Computed properties of BaSnO2S (P4/mmm)

The starting structure is that of BaSnO3 (Pm-3m), with 1/3 of the O replaced by S in one ordered arrangement.

We optimised the atoms and lattice with plane-wave PBE, keeping the symmetry. For comparison we relaxed it with the machine-learned potential MACE-MPA-0 and r2SCAN+D3(BJ).

Computing times, on virtual CPUs of a shared Intel Xeon (Granite Rapids) server
Method | k-points | One run
PBE | 9×9×8 | 11 s on 1 CPU
r2SCAN+D3(BJ) | 9×9×8 | 26 s on 1 CPU
MACE-MPA-0 | n/a | 1.8 s on 1 CPU
One run is the wall time to compute the 5-atom cell from scratch, at fixed geometry with those k-points, plus any analysis of its bands, orbitals and charges, which differs between methods.

A machine-learned potential finds that this structure, once disturbed, distorts and gains at least 114 meV per atom. The density of states is a broadened average over interpolated bands, and can be 20% or more from the value at the Fermi level itself. The formation energy's elemental references include the S8 molecule.

The crystal is tetragonal (P4/mmm). Its primitive cell in JSON:
{"lattice_angstrom": [[4.274, 0.0, 0.0], [0.0, 4.274, 0.0], [0.0, 0.0, 5.0624]], "species": ["O", "O", "S", "Sn", "Ba"], "fractional": [[0.5, 0.0, 0.0], [0.0, 0.5, 0.0], [0.0, 0.0, 0.5], [0.0, 0.0, 0.0], [0.5, 0.5, 0.5]]}

Property | Method and value
Formation energy (eV/atom) | PBE gives −1.594, MACE-MPA-0 gives −1.706, r2SCAN+D3(BJ) gives −1.903
Volume per atom (Å³) | PBE gives 18.50, MACE-MPA-0 gives 18.56, r2SCAN+D3(BJ) gives 17.65
Bulk modulus (GPa) | PBE gives 87, MACE-MPA-0 gives 72
Density of states at E_F (states/eV per atom) | PBE gives 0.14, r2SCAN+D3(BJ) gives 0.06
Shear modulus (GPa) | PBE gives 57, MACE-MPA-0 gives 48

It has no band gap in PBE, and the states at the Fermi level are mainly O p.

At 0 K, PBE finds it unstable, with imaginary vibration at the zone centre (down to 114i cm⁻¹).